Relaxed structures: In2SnMoO8

Films of In2SnMoO8 were cut with (010) or (100) faces. Each has the bulk's composition, and bare surfaces. Indices refer to the conventional cell of the ordered crystal (Cmmm). The in-plane lattice was held at the bulk's, and all atoms relaxed.

In2SnMoO8 (Cmmm), relaxed in PBEsol (VASP):
{"group": "Cmmm", "cell": {"a": 6.681, "b": 6.941, "c": 6.395}, "sites": [["In", "4k", 0, 0, 0.2525], ["Mo", "2c", 0, 0.5, 0.5], ["O", "4g", 0.2038, 0, 0], ["O", "4h", 0.2139, 0, 0.5], ["O", "8n", 0, 0.317, 0.2727], ["Sn", "2b", 0, 0.5, 0]]}

In2SnMoO8 (Cmmm), relaxed in WC (SIESTA):
{"group": "Cmmm", "cell": {"a": 6.714, "b": 6.971, "c": 6.466}, "sites": [["In", "4k", 0, 0, 0.2534], ["Mo", "2c", 0, 0.5, 0.5], ["O", "4g", 0.2019, 0, 0], ["O", "4h", 0.2138, 0, 0.5], ["O", "8n", 0, 0.3172, 0.2743], ["Sn", "2b", 0, 0.5, 0]]}

The (010) surface of In2SnMoO8 (Cmmm), 10.4 Å film, relaxed in r2SCAN (VASP):
36
Lattice="6.3969 0 0 0 6.6868 0 0 0 22.4817" pbc="T T F"
O 1.727 0 6.516
O 4.67 0 6.516
Mo 3.198 0 7.507
O 0 1.999 7.605
O 3.198 1.976 7.576
O 0 4.687 7.605
O 3.198 4.711 7.576
Sn 0 0 7.906
In 1.604 3.343 7.855
In 4.793 3.343 7.855
O 1.725 0 9.051
O 4.672 0 9.051
O 1.728 3.343 9.974
O 4.669 3.343 9.974
In 1.619 0 11.241
In 4.778 0 11.241
O 0 1.379 11.241
O 3.198 1.462 11.241
Sn 0 3.343 11.241
Mo 3.198 3.343 11.241
O 3.198 5.225 11.241
O 0 5.308 11.241
O 1.728 3.343 12.508
O 4.669 3.343 12.508
O 1.725 0 13.431
O 4.672 0 13.431
Sn 0 0 14.576
In 1.604 3.343 14.627
In 4.793 3.343 14.627
O 0 1.999 14.876
O 3.198 1.976 14.906
O 0 4.687 14.876
O 3.198 4.711 14.906
Mo 3.198 0 14.974
O 1.727 0 15.965
O 4.67 0 15.965

The (010) surface of In2SnMoO8 (Cmmm), 10.4 Å film, relaxed in PBEsol (VASP):
36
Lattice="6.3948 0 0 0 6.6815 0 0 0 22.4817" pbc="T T F"
O 1.723 0 6.529
O 4.672 0 6.529
Mo 3.197 0 7.518
O 0 2.002 7.602
O 3.197 1.975 7.571
O 0 4.679 7.602
O 3.197 4.707 7.571
Sn 0 0 7.915
In 1.606 3.341 7.857
In 4.789 3.341 7.857
O 1.738 0 9.055
O 4.657 0 9.055
O 1.733 3.341 9.975
O 4.661 3.341 9.975
In 1.625 0 11.241
In 4.77 0 11.241
O 0 1.372 11.241
O 3.197 1.458 11.241
Sn 0 3.341 11.241
Mo 3.197 3.341 11.241
O 3.197 5.223 11.241
O 0 5.31 11.241
O 1.733 3.341 12.507
O 4.661 3.341 12.507
O 1.738 0 13.426
O 4.657 0 13.426
Sn 0 0 14.567
In 1.606 3.341 14.625
In 4.789 3.341 14.625
O 0 2.002 14.88
O 3.197 1.975 14.911
O 0 4.679 14.88
O 3.197 4.707 14.911
Mo 3.197 0 14.963
O 1.723 0 15.953
O 4.672 0 15.953

The (010) surface of In2SnMoO8 (Cmmm), 10.4 Å film, relaxed in WC (SIESTA):
36
Lattice="6.4658 0 0 0 6.7137 0 0 0 22.4817" pbc="T T F"
O 1.751 0 6.507
O 4.715 0 6.507
Mo 3.233 0 7.504
O 0 2.019 7.571
O 3.233 1.983 7.555
O 0 4.694 7.571
O 3.233 4.731 7.555
In 1.627 3.357 7.838
In 4.839 3.357 7.838
Sn 0 0 7.926
O 1.772 0 9.049
O 4.693 0 9.049
O 1.761 3.357 9.972
O 4.704 3.357 9.972
In 1.651 0 11.241
In 4.815 0 11.241
O 0 1.364 11.241
O 3.233 1.464 11.241
Sn 0 3.357 11.241
Mo 3.233 3.357 11.241
O 3.233 5.25 11.241
O 0 5.349 11.241
O 1.761 3.357 12.509
O 4.704 3.357 12.509
O 1.772 0 13.433
O 4.693 0 13.433
Sn 0 0 14.556
In 1.627 3.357 14.644
In 4.839 3.357 14.644
O 0 2.019 14.91
O 3.233 1.983 14.926
O 0 4.694 14.91
O 3.233 4.731 14.926
Mo 3.233 0 14.978
O 1.751 0 15.975
O 4.715 0 15.975

The (100) surface of In2SnMoO8 (Cmmm), 10.0 Å film, relaxed in r2SCAN (VASP):
36
Lattice="6.3969 0 0 0 6.9419 0 0 0 22.5394" pbc="T T F"
O 0 3.471 6.521
O 3.198 3.471 6.492
O 1.78 1.212 7.719
O 4.617 1.212 7.719
O 1.78 5.73 7.719
O 4.617 5.73 7.719
In 1.606 3.471 7.754
In 4.79 3.471 7.754
Sn 0 0 7.856
Mo 3.198 0 8.099
O 0 3.471 9.273
O 3.198 3.471 9.378
O 0 0 9.84
O 3.198 0 9.881
In 1.533 0 11.27
In 4.863 0 11.27
O 1.736 2.16 11.27
O 4.66 2.16 11.27
Sn 0 3.471 11.27
Mo 3.198 3.471 11.27
O 1.736 4.782 11.27
O 4.66 4.782 11.27
O 0 0 12.699
O 3.198 0 12.659
O 3.198 3.471 13.161
O 0 3.471 13.267
Mo 3.198 0 14.44
Sn 0 0 14.684
O 1.78 1.212 14.82
O 4.617 1.212 14.82
In 1.606 3.471 14.785
In 4.79 3.471 14.785
O 1.78 5.73 14.82
O 4.617 5.73 14.82
O 0 3.471 16.018
O 3.198 3.471 16.047

The (100) surface of In2SnMoO8 (Cmmm), 10.0 Å film, relaxed in PBEsol (VASP):
36
Lattice="6.3948 0 0 0 6.9409 0 0 0 22.5394" pbc="T T F"
O 0 3.47 6.538
O 3.197 3.47 6.489
O 1.799 1.218 7.712
O 4.596 1.218 7.712
O 1.799 5.723 7.712
O 4.596 5.723 7.712
Sn 0 0 7.844
In 1.613 3.47 7.774
In 4.782 3.47 7.774
Mo 3.197 0 8.104
O 0 3.47 9.27
O 3.197 3.47 9.37
O 0 0 9.842
O 3.197 0 9.889
In 1.533 0 11.27
In 4.862 0 11.27
O 1.747 2.163 11.27
O 4.648 2.163 11.27
Sn 0 3.47 11.27
Mo 3.197 3.47 11.27
O 1.747 4.778 11.27
O 4.648 4.778 11.27
O 0 0 12.698
O 3.197 0 12.651
O 3.197 3.47 13.169
O 0 3.47 13.269
Mo 3.197 0 14.435
Sn 0 0 14.695
O 1.799 1.218 14.828
O 4.596 1.218 14.828
In 1.613 3.47 14.765
In 4.782 3.47 14.765
O 1.799 5.723 14.828
O 4.596 5.723 14.828
O 0 3.47 16.001
O 3.197 3.47 16.051
